Crystal record: Ge13C3 (R3m)

This crystal was modelled from Ge13Si3 (R3m; itself made from Ge by substitution) by replacing Si by C.

Method
VASP relaxed the cell in r2SCAN, with PBE PAW potentials (C, Ge_d), a 520 eV cutoff, Gaussian smearing of 0.1 eV. A copy was also relaxed with the machine-learned potential PET-MAD-S 1.6.

Computing times, on virtual CPUs of a shared Intel Xeon server
Method | k-points | One run
r2SCAN (VASP) | 9×9×9 | 12 min on 16 CPUs
r2SCAN-L (VASP) | 9×9×9 | 6.2 min on 16 CPUs
PET-MAD-S 1.6 | n/a | under 1 s on 1 CPU
One run is the wall time to compute the 16-atom cell from scratch, at fixed geometry with those k-points, plus any analysis of its bands, orbitals and charges, which differs between methods.

The formation energy's elemental references include diamond-cubic C. The density of states is a broadened average over interpolated bands, and can be 20% or more from the value at the Fermi level itself.

Structure
Trigonal, R3m (No. 160, hexagonal axes), with a = 3.744 Å, c = 73.684 Å
C 3a (0, 0, 0.3442), 3a (0, 0, 0.7124), 3a (0, 0, 0.9762)
Ge 3a (0, 0, 0.0031), 3a (0, 0, 0.3710), 3a (0, 0, 0.7393), 3a (0, 0, 0.0858), 3a (0, 0, 0.1186), 3a (0, 0, 0.4648), 3a (0, 0, 0.4977), 3a (0, 0, 0.8438), 3a (0, 0, 0.8769), 3a (0, 0, 0.2230), 3a (0, 0, 0.2560), 3a (0, 0, 0.6020), 3a (0, 0, 0.6353)

Properties
Method | Formation energy (eV/atom) | Volume per atom (Å³) | Bulk modulus (GPa) | Density of states within 0.4 eV of E_F (states/eV per atom)
r2SCAN | 0.436 | 18.64 | n/a | 0.07
PET-MAD-S 1.6 | 0.428 | 18.49 | 87 | n/a

It has no band gap in r2SCAN.

Stability
At 0 K, PET-MAD-S 1.6 finds no imaginary vibration in a supercell of 64 atoms. In r2SCAN it is unstable against its elements.